Relaxed structures: In3AlN2P2

In In3AlN2P2, every P atom was replaced by As or Sb. Each began in the structure of In3AlN2P2, and the atoms and the lattice relaxed within its symmetry.

In3AlN2P2 (Cmm2), relaxed in PBEsol (SIESTA):
{"group": "Cmm2", "cell": {"a": 7.422, "b": 7.638, "c": 5.304}, "sites": [["Al", "2a", 0, 0, 0.9384], ["In", "2b", 0, 0.5, 0.9752], ["In", "4c", 0.25, 0.25, 0.5451], ["N", "4d", 0.2312, 0, 0.7655], ["P", "4e", 0, 0.231, 0.2326]]}

In3AlN2As2 (Cmm2), relaxed in r2SCAN (VASP):
{"group": "Cmm2", "cell": {"a": 7.498, "b": 7.796, "c": 5.406}, "sites": [["Al", "2a", 0, 0, 0.9285], ["As", "4e", 0, 0.2306, 0.2313], ["In", "2b", 0, 0.5, 0.9679], ["In", "4c", 0.25, 0.25, 0.5559], ["N", "4d", 0.2284, 0, 0.7646]]}

In3AlN2As2 (Cmm2), relaxed in PBE (VASP):
{"group": "Cmm2", "cell": {"a": 7.498, "b": 7.87, "c": 5.528}, "sites": [["Al", "2a", 0, 0, 0.926], ["As", "4e", 0, 0.2293, 0.2301], ["In", "2b", 0, 0.5, 0.9699], ["In", "4c", 0.25, 0.25, 0.5578], ["N", "4d", 0.2289, 0, 0.7642]]}

In3AlN2Sb2 (Cmm2), unstable to distortion according to a learned potential, relaxed in r2SCAN (VASP):
{"group": "Cmm2", "cell": {"a": 6.765, "b": 8.566, "c": 6.124}, "sites": [["Al", "2a", 0, 0, 0.9029], ["In", "2b", 0, 0.5, 0.9559], ["In", "4c", 0.25, 0.25, 0.6112], ["N", "4d", 0.2357, 0, 0.7481], ["Sb", "4e", 0, 0.2323, 0.2113]]}

In3AlN2Sb2 (Cmm2), unstable to distortion according to a learned potential, relaxed in PBE (VASP):
{"group": "Cmm2", "cell": {"a": 6.821, "b": 8.656, "c": 6.191}, "sites": [["Al", "2a", 0, 0, 0.9022], ["In", "2b", 0, 0.5, 0.9576], ["In", "4c", 0.25, 0.25, 0.6111], ["N", "4d", 0.2359, 0, 0.7488], ["Sb", "4e", 0, 0.2313, 0.2102]]}

In3AlN2Sb2 (Cmm2), unstable to distortion according to a learned potential, relaxed in PBEsol (SIESTA):
{"group": "Cmm2", "cell": {"a": 6.739, "b": 8.584, "c": 6.126}, "sites": [["Al", "2a", 0, 0, 0.9037], ["In", "2b", 0, 0.5, 0.9591], ["In", "4c", 0.25, 0.25, 0.6118], ["N", "4d", 0.2377, 0, 0.7455], ["Sb", "4e", 0, 0.231, 0.2112]]}

In3AlN2As2 (Cmm2), held on the lattice of In3AlN2P2, relaxed in r2SCAN (VASP):
{"group": "Cmm2", "cell": {"a": 7.425, "b": 7.639, "c": 5.274}, "sites": [["Al", "2a", 0, 0, 0.9276], ["As", "4e", 0, 0.2301, 0.232], ["In", "2b", 0, 0.5, 0.9652], ["In", "4c", 0.25, 0.25, 0.5562], ["N", "4d", 0.2291, 0, 0.7654]]}

In3AlN2As2 (Cmm2), held on the lattice of In3AlN2P2, relaxed in PBE (VASP):
{"group": "Cmm2", "cell": {"a": 7.473, "b": 7.699, "c": 5.338}, "sites": [["Al", "2a", 0, 0, 0.9237], ["As", "4e", 0, 0.2282, 0.2315], ["In", "2b", 0, 0.5, 0.9677], ["In", "4c", 0.25, 0.25, 0.5573], ["N", "4d", 0.2296, 0, 0.7655]]}
